Crystal record: MoCo5PtAl (Amm2)

The starting structure is that of Co3Al (P6_3/mmc), with 1/6 of the Co replaced by Pt and 1/2 of the Al replaced by Mo in one ordered arrangement.

We optimised the atoms and lattice with plane-wave PBEsol in VASP, keeping the symmetry. For comparison we relaxed it with the machine-learned potential MACE-MPA-0.

Computing times, on virtual CPUs of a shared Intel Xeon server
Method | k-points | One run
PBEsol (VASP) | 9×8×8 | not given
rSCAN (GPAW) | 9×8×8 | 11 min on 8 CPUs
MACE-MPA-0 | n/a | under 1 s on 1 CPU
PBEsol+DMFT (w2dynamics) | 8×8×8 | not given
One run is the wall time to compute the 8-atom cell from scratch, at fixed geometry with those k-points, plus any analysis of its bands, orbitals and charges, which differs between methods. DMFT's k-points and times are for primitive cells, which can have fewer atoms, and one run covers its bands and all the iterations of its loop.

The anisotropy is the energy with the spins across an axis, as a mean over such directions, less that with them along it. Here that axis is the orthorhombic axis of 8.79 Å. It is the spin-orbit part alone, with no dipolar or shape energy, for a perfectly ordered crystal at 0 K, from the magnetic force theorem on a finer k-mesh than the one listed (in the first method, 16×14×14). In tests on 17 metals, PBEsol gave the measured sign for 16, but came within a factor of two for only 10. Bulk MoCo5PtAl was computed with parallel spins. At its relaxed geometry under PBEsol, one antiparallel start ends within 15 meV per magnetic atom, so the true order is left open.

{"space_group": "Amm2 (No. 38)", "abc_angstrom": [4.056, 5.249, 8.788], "angles": [90, 90, 90], "sites": [["Al", "2b", 0.5, 0, 0.3389], ["Co", "4e", 0.5, 0.2557, 0.0791], ["Co", "2b", 0.5, 0, 0.8409], ["Co", "4d", 0, 0.2552, 0.416], ["Mo", "2a", 0, 0, 0.6667], ["Pt", "2a", 0, 0, 0.1633]]}

Property | PBEsol | MACE-MPA-0
Formation energy (eV/atom) | −0.169 | −0.155
Spin moment per atom (μB) | 0.42 | n/a
Volume per atom (Å³) | 11.69 | 12.22
Magnetocrystalline anisotropy (positive for an easy axis), in meV/atom | 0.134 | n/a

It has no band gap in PBEsol, and the states at the Fermi level are mainly Co d. Dynamical mean-field theory (PBEsol+DMFT in w2dynamics; U = 7.3 eV and J = 0.88 eV on Co d; U = 3.2 eV and J = 0.53 eV on Mo d) describes the paramagnet at 600 K. Such results depend on U and J. The paramagnet is a Fermi liquid. It has a mass enhancement of 1.6 and no large unscreened d moment.

At 0 K, MACE-MPA-0 finds no imaginary vibration in a supercell of 64 atoms.